Relaxed structures: MnSe

The outermost plane of Mn on both faces of a (001) film of MnSe was replaced by Fe, Ni or Zn. The film has 6 atoms in its cell. They relaxed, at the in-plane lattice that an earlier step gave it.

A (001) film of MnSe, about 8 Å thick, spin-polarized, not the ground state, relaxed in PBEsol (VASP):
6
Lattice="3.7032 0 0 0 3.7032 0 0 0 18.2338" pbc="T T F"
Se 0 0 6.313
Mn 1.852 1.852 6.542
Mn 0 0 9.117
Se 1.852 1.852 9.117
Mn 1.852 1.852 11.691
Se 0 0 11.92

A (001) film of MnSe, about 8 Å thick, with Fe for the outermost Mn, spin-polarized, relaxed in PBEsol (VASP):
6
Lattice="3.7032 0 0 0 3.7032 0 0 0 18.6115" pbc="T T F"
Se 0 0 6.687
Fe 1.852 1.852 6.915
Mn 0 0 9.306
Se 1.852 1.852 9.306
Fe 1.852 1.852 11.696
Se 0 0 11.924

A (001) film of MnSe, about 8 Å thick, with Ni for the outermost Mn, spin-polarized, relaxed in PBEsol (VASP):
6
Lattice="3.7032 0 0 0 3.7032 0 0 0 18.6115" pbc="T T F"
Se 0 0 6.837
Ni 1.852 1.852 6.987
Mn 0 0 9.306
Se 1.852 1.852 9.306
Ni 1.852 1.852 11.624
Se 0 0 11.774

A (001) film of MnSe, about 8 Å thick, with Zn for the outermost Mn, spin-polarized, relaxed in PBEsol (VASP):
6
Lattice="3.7032 0 0 0 3.7032 0 0 0 18.6115" pbc="T T F"
Se 0 0 6.642
Zn 1.852 1.852 6.737
Mn 0 0 9.306
Se 1.852 1.852 9.306
Zn 1.852 1.852 11.874
Se 0 0 11.969
